Relaxed structures: FeRh5Pt4

The amount of Ni in FeRh5Pt4 was varied, by putting it in place of one Pt atom (site 2 of 2) in cells of 20 and 10 atoms. In each cell the atoms and the lattice relaxed.

FeRh5Pt4 (P4/mmm), spin-polarized, not the ground state, relaxed in r2SCAN (our DFT code) (doubtful):
{"group": "P4/mmm", "cell": {"a": 2.738, "c": 19.042}, "sites": [["Fe", "1a", 0, 0, 0], ["Pt", "2g", 0, 0, 0.1947], ["Pt", "2g", 0, 0, 0.3983], ["Rh", "1d", 0.5, 0.5, 0.5], ["Rh", "2h", 0.5, 0.5, 0.09], ["Rh", "2h", 0.5, 0.5, 0.2964]]}

Ni substituting for Pt (site 2 of 2) in FeRh5Pt4 (P4/mmm), 12.5% Ni, spin-polarized, not the ground state, relaxed in PBEsol (our DFT code):
20
Lattice="-2.6954 2.6954 0 -2.6954 -2.6954 0 2.6954 0 18.8245" pbc="T T T"
Fe -2.695 0 0.02
Fe 0 0 0.02
Rh -1.348 -1.348 1.718
Rh -1.348 1.348 1.718
Pt -2.695 0 3.702
Pt 0 0 3.699
Rh -1.348 -1.348 5.649
Rh -1.348 1.348 5.649
Pt -2.695 0 7.487
Ni 0 0 7.488
Rh -1.348 -1.348 9.326
Rh -1.348 1.348 9.326
Pt -2.695 0 11.277
Pt 0 0 11.277
Rh -1.348 -1.348 13.219
Rh -1.348 1.348 13.219
Pt -2.695 0 15.164
Pt 0 0 15.161
Rh -1.348 -1.348 17.149
Rh -1.348 1.348 17.149

Ni substituting for Pt (site 2 of 2) in FeRh5Pt4 (P4/mmm), 12.5% Ni, spin-polarized, not the ground state, relaxed in GAM (VASP) (doubtful):
20
Lattice="-2.7618 2.7618 0 -2.7618 -2.7618 0 2.7618 0 19.369" pbc="T T T"
Fe -2.762 0 0.022
Fe 0 0 0.021
Rh -1.381 -1.381 1.8
Rh -1.381 1.381 1.8
Pt -2.762 0 3.824
Pt 0 0 3.823
Rh -1.381 -1.381 5.804
Rh -1.381 1.381 5.804
Pt -2.762 0 7.706
Ni 0 0 7.708
Rh -1.381 -1.381 9.604
Rh -1.381 1.381 9.604
Pt -2.762 0 11.599
Pt 0 0 11.6
Rh -1.381 -1.381 13.602
Rh -1.381 1.381 13.602
Pt -2.762 0 15.586
Pt 0 0 15.587
Rh -1.381 -1.381 17.613
Rh -1.381 1.381 17.613

Ni substituting for Pt (site 2 of 2) in FeRh5Pt4 (P4/mmm), 12.5% Ni, spin-polarized, not the ground state, relaxed in r2SCAN (our DFT code) (doubtful):
20
Lattice="-2.7263 2.7263 0 -2.7263 -2.7263 0 2.7263 0 18.9736" pbc="T T T"
Fe -2.726 0 0.015
Fe 0 0 0.008
Rh -1.363 -1.363 1.746
Rh -1.363 1.363 1.746
Pt 0 0 3.746
Pt -2.726 0 3.756
Rh -1.363 -1.363 5.702
Rh -1.363 1.363 5.702
Pt -2.726 0 7.556
Ni 0 0 7.559
Rh -1.363 -1.363 9.411
Rh -1.363 1.363 9.411
Pt -2.726 0 11.362
Pt 0 0 11.371
Rh -1.363 -1.363 13.318
Rh -1.363 1.363 13.318
Pt -2.726 0 15.26
Pt 0 0 15.259
Rh -1.363 -1.363 17.259
Rh -1.363 1.363 17.259

Ni substituting for Pt (site 2 of 2) in FeRh5Pt4 (P4/mmm), 25% Ni, spin-polarized, not the ground state, relaxed in PBEsol (our DFT code):
10
Lattice="2.6906 0 0 0 2.6906 0 0 0 18.5495" pbc="T T T"
Fe 0 0 0.054
Rh 1.345 1.345 1.756
Pt 0 0 3.746
Rh 1.345 1.345 5.704
Ni 0 0 7.378
Rh 1.345 1.345 9.053
Pt 0 0 11.01
Rh 1.345 1.345 12.959
Pt 0 0 14.912
Rh 1.345 1.345 16.901

Ni substituting for Pt (site 2 of 2) in FeRh5Pt4 (P4/mmm), 25% Ni, spin-polarized, not the ground state, relaxed in GAM (VASP) (doubtful):
10
Lattice="2.7587 0 0 0 2.7587 0 0 0 18.9882" pbc="T T T"
Fe 0 0 0.03
Rh 1.379 1.379 1.81
Pt 0 0 3.836
Rh 1.379 1.379 5.829
Ni 0 0 7.578
Rh 1.379 1.379 9.323
Pt 0 0 11.303
Rh 1.379 1.379 13.27
Pt 0 0 15.23
Rh 1.379 1.379 17.239

Ni substituting for Pt (site 2 of 2) in FeRh5Pt4 (P4/mmm), 25% Ni, spin-polarized, not the ground state, relaxed in r2SCAN (our DFT code) (doubtful):
10
Lattice="2.7235 0 0 0 2.7235 0 0 0 18.6462" pbc="T T T"
Fe 0 0 0.053
Rh 1.362 1.362 1.794
Pt 0 0 3.784
Rh 1.362 1.362 5.739
Ni 0 0 7.42
Rh 1.362 1.362 9.091
Pt 0 0 11.067
Rh 1.362 1.362 13.019
Pt 0 0 14.969
Rh 1.362 1.362 16.973
